Relaxed structures: YAlCl6

In YAlCl6, every Y atom was replaced by La or Lu. Each began in the structure of YAlCl6, and the atoms and the lattice relaxed within its symmetry.

LaAlCl6 (C2), relaxed in rev-vdW-DF2 (VASP) (doubtful: two programs disagree under rev-vdW-DF2):
{"group": "C2", "cell": {"a": 6.66, "b": 11.655, "c": 6.123, "beta": 112.21}, "sites": [["Al", "2a", 0, 0.3314, 0], ["Cl", "4c", 0.2107, 0.3278, 0.7728], ["Cl", "4c", 0.2216, 0.4758, 0.2467], ["Cl", "4c", 0.2262, 0.1914, 0.2519], ["La", "2a", 0, 0.0023, 0]]}

LaAlCl6 (C2), relaxed in r2SCAN+D3(BJ) (VASP) (doubtful: two programs disagree under rev-vdW-DF2):
{"group": "C2", "cell": {"a": 6.675, "b": 11.683, "c": 6.13, "beta": 112.19}, "sites": [["Al", "2a", 0, 0.3313, 0], ["Cl", "4c", 0.2092, 0.3289, 0.7743], ["Cl", "4c", 0.2212, 0.4742, 0.2447], ["Cl", "4c", 0.2226, 0.1921, 0.2495], ["La", "2a", 0, 0.0022, 0]]}

LuAlCl6 (C2), relaxed in rev-vdW-DF2 (VASP):
{"group": "C2", "cell": {"a": 6.315, "b": 10.941, "c": 6.188, "beta": 109.8}, "sites": [["Al", "2a", 0, 0.3319, 0], ["Cl", "4c", 0.223, 0.1802, 0.2404], ["Cl", "4c", 0.2246, 0.3344, 0.7679], ["Cl", "4c", 0.2331, 0.4815, 0.2374], ["Lu", "2a", 0, 0.9998, 0]]}

LuAlCl6 (C2), relaxed in r2SCAN+D3(BJ) (VASP):
{"group": "C2", "cell": {"a": 6.311, "b": 10.936, "c": 6.193, "beta": 109.81}, "sites": [["Al", "2a", 0, 0.3319, 0], ["Cl", "4c", 0.2212, 0.1808, 0.2385], ["Cl", "4c", 0.2234, 0.3348, 0.7694], ["Cl", "4c", 0.2326, 0.4805, 0.2358], ["Lu", "2a", 0, 0.9998, 0]]}

LaAlCl6 (C2), held on the lattice of YAlCl6, relaxed in HSE06+D3 (VASP):
{"group": "C2", "cell": {"a": 6.444, "b": 11.162, "c": 6.414, "beta": 109.77}, "sites": [["Al", "2a", 0, 0.3318, 0], ["Cl", "4c", 0.2111, 0.48, 0.2335], ["Cl", "4c", 0.2133, 0.3241, 0.7744], ["Cl", "4c", 0.2308, 0.1917, 0.2368], ["La", "2a", 0, 0.0002, 0]]}

LaAlCl6 (C2), held on the lattice of YAlCl6, relaxed in rev-vdW-DF2 (VASP):
{"group": "C2", "cell": {"a": 6.4, "b": 11.098, "c": 6.185, "beta": 110.25}, "sites": [["Al", "2a", 0, 0.3319, 0], ["Cl", "4c", 0.2112, 0.4834, 0.2459], ["Cl", "4c", 0.216, 0.3204, 0.7671], ["Cl", "4c", 0.2403, 0.1915, 0.2499], ["La", "2a", 0, 0.0012, 0]]}

LaAlCl6 (C2), held on the lattice of YAlCl6, relaxed in r2SCAN+D3(BJ) (VASP):
{"group": "C2", "cell": {"a": 6.404, "b": 11.104, "c": 6.193, "beta": 110.19}, "sites": [["Al", "2a", 0, 0.3319, 0], ["Cl", "4c", 0.2103, 0.4822, 0.2435], ["Cl", "4c", 0.2149, 0.3211, 0.7688], ["Cl", "4c", 0.2375, 0.1921, 0.2476], ["La", "2a", 0, 0.0011, 0]]}
